Relaxed structures: YLuSi2O7

Biaxial strain was applied to YLuSi2O7 in the (001) plane. Positive strain is tensile. Indices refer to the conventional cell of the ordered crystal (C2). The atoms and the rest of the lattice relaxed, so that the only stress is the imposed one.

YLuSi2O7 (C2), -1.6% biaxial strain in the (001) plane, relaxed in PBE (VASP):
{"group": "C2", "cell": {"a": 6.757, "b": 8.854, "c": 4.856, "beta": 101.61}, "sites": [["Lu", "2a", 0, 0.3088, 0], ["O", "2b", 0, 0.9889, 0.5], ["O", "4c", 0.1163, 0.5014, 0.2858], ["O", "4c", 0.2318, 0.1528, 0.2249], ["O", "4c", 0.2425, 0.8494, 0.2218], ["Si", "4c", 0.2218, 0.9997, 0.414], ["Y", "2a", 0, 0.6959, 0]]}

YLuSi2O7 (C2), -0.8% biaxial strain in the (001) plane, relaxed in PBE (VASP):
{"group": "C2", "cell": {"a": 6.812, "b": 8.926, "c": 4.818, "beta": 101.83}, "sites": [["Lu", "2a", 0, 0.3094, 0], ["O", "2b", 0, 0.9892, 0.5], ["O", "4c", 0.117, 0.5012, 0.2858], ["O", "4c", 0.2307, 0.1521, 0.2233], ["O", "4c", 0.2412, 0.8502, 0.2197], ["Si", "4c", 0.2201, 0.9996, 0.4125], ["Y", "2a", 0, 0.6952, 0]]}

YLuSi2O7 (C2), +0.8% biaxial strain in the (001) plane, relaxed in PBE (VASP):
{"group": "C2", "cell": {"a": 6.922, "b": 9.07, "c": 4.741, "beta": 102.25}, "sites": [["Lu", "2a", 0, 0.3107, 0], ["O", "2b", 0, 0.9896, 0.5], ["O", "4c", 0.1183, 0.501, 0.286], ["O", "4c", 0.2284, 0.1507, 0.2199], ["O", "4c", 0.2386, 0.8517, 0.2156], ["Si", "4c", 0.2167, 0.9996, 0.4092], ["Y", "2a", 0, 0.6938, 0]]}

YLuSi2O7 (C2), +1.6% biaxial strain in the (001) plane, relaxed in PBE (VASP):
{"group": "C2", "cell": {"a": 6.977, "b": 9.142, "c": 4.703, "beta": 102.47}, "sites": [["Lu", "2a", 0, 0.3113, 0], ["O", "2b", 0, 0.9897, 0.5], ["O", "4c", 0.1189, 0.5009, 0.2861], ["O", "4c", 0.2272, 0.1501, 0.2182], ["O", "4c", 0.2372, 0.8524, 0.2136], ["Si", "4c", 0.2149, 0.9996, 0.4075], ["Y", "2a", 0, 0.6931, 0]]}

YLuSi2O7 (C2), +1.6% biaxial strain in the (001) plane, other dimensions held, relaxed in PBE (VASP):
{"group": "C2", "cell": {"a": 6.977, "b": 9.142, "c": 4.783, "beta": 102.23}, "sites": [["Lu", "2a", 0, 0.3115, 0], ["O", "2b", 0, 0.9904, 0.5], ["O", "4c", 0.1198, 0.5007, 0.2878], ["O", "4c", 0.2273, 0.1498, 0.2191], ["O", "4c", 0.237, 0.8526, 0.2146], ["Si", "4c", 0.2154, 0.9996, 0.4085], ["Y", "2a", 0, 0.6925, 0]]}
